Relaxed structures: FeCo4

A uniaxial stress strained FeCo4 along [100]. Positive strain is tensile. Indices refer to the conventional cell of the ordered crystal (C2/m). On the cubic axes of the simpler crystal in which Fe and Co aren't told apart, [100] is of the type <332>. The atoms and the rest of the lattice relaxed, so that the only stress is the imposed one.

FeCo4 (C2/m), +1% uniaxial strain along [100], spin-polarized, relaxed in PBEsol (VASP):
{"group": "C2/m", "cell": {"a": 8.223, "b": 2.465, "c": 6.035, "beta": 119.83}, "sites": [["Co", "4i", 0.1024, 0, 0.4054], ["Co", "4i", 0.1955, 0.5, 0.7966], ["Fe", "2b", 0, 0.5, 0]]}

FeCo4 (C2/m), +2% uniaxial strain along [100], spin-polarized, relaxed in PBEsol (VASP):
{"group": "C2/m", "cell": {"a": 8.305, "b": 2.463, "c": 6.042, "beta": 120.35}, "sites": [["Co", "4i", 0.1025, 0, 0.4053], ["Co", "4i", 0.1953, 0.5, 0.7969], ["Fe", "2b", 0, 0.5, 0]]}

FeCo4 (C2/m), +3% uniaxial strain along [100], spin-polarized, relaxed in PBEsol (VASP):
{"group": "C2/m", "cell": {"a": 8.386, "b": 2.462, "c": 6.051, "beta": 120.92}, "sites": [["Co", "4i", 0.1026, 0, 0.4054], ["Co", "4i", 0.195, 0.5, 0.797], ["Fe", "2b", 0, 0.5, 0]]}

FeCo4 (C2/m), +3% uniaxial strain along [100], other dimensions held, spin-polarized, relaxed in PBEsol (VASP):
{"group": "C2/m", "cell": {"a": 8.386, "b": 2.468, "c": 6.075, "beta": 120.08}, "sites": [["Co", "4i", 0.1026, 0, 0.4056], ["Co", "4i", 0.1948, 0.5, 0.7966], ["Fe", "2b", 0, 0.5, 0]]}
